Relaxed structures: CSi3

A uniaxial stress strained CSi3 along [0001]. Positive strain is tensile. The atoms and the rest of the lattice relaxed, so that the only stress is the imposed one.

CSi3 (P3m1), -2.4% uniaxial strain along [0001], relaxed in PBEsol (VASP):
{"group": "P3m1", "cell": {"a": 3.39, "c": 5.782}, "sites": [["C", "1a", 0, 0, 0.0618], ["Si", "1a", 0, 0, 0.3896], ["Si", "1c", "2/3", "1/3", 0.574], ["Si", "1c", "2/3", "1/3", 0.9746]]}

CSi3 (P3m1), -1.2% uniaxial strain along [0001], relaxed in PBEsol (VASP):
{"group": "P3m1", "cell": {"a": 3.374, "c": 5.854}, "sites": [["C", "1a", 0, 0, 0.0628], ["Si", "1a", 0, 0, 0.388], ["Si", "1c", "2/3", "1/3", 0.5753], ["Si", "1c", "2/3", "1/3", 0.9738]]}

CSi3 (P3m1), +1.2% uniaxial strain along [0001], relaxed in PBEsol (VASP):
{"group": "P3m1", "cell": {"a": 3.33, "c": 5.996}, "sites": [["C", "1a", 0, 0, 0.0644], ["Si", "1a", 0, 0, 0.3838], ["Si", "1c", "2/3", "1/3", 0.5792], ["Si", "1c", "2/3", "1/3", 0.9726]]}

CSi3 (P3m1), +2.4% uniaxial strain along [0001], relaxed in PBEsol (VASP):
{"group": "P3m1", "cell": {"a": 3.316, "c": 6.067}, "sites": [["C", "1a", 0, 0, 0.0652], ["Si", "1a", 0, 0, 0.3828], ["Si", "1c", "2/3", "1/3", 0.5799], ["Si", "1c", "2/3", "1/3", 0.9721]]}

CSi3 (P3m1), +2.4% uniaxial strain along [0001], other dimensions held, relaxed in PBEsol (VASP):
{"group": "P3m1", "cell": {"a": 3.355, "c": 6.067}, "sites": [["C", "1a", 0, 0, 0.0655], ["Si", "1a", 0, 0, 0.3843], ["Si", "1c", "2/3", "1/3", 0.5778], ["Si", "1c", "2/3", "1/3", 0.9724]]}
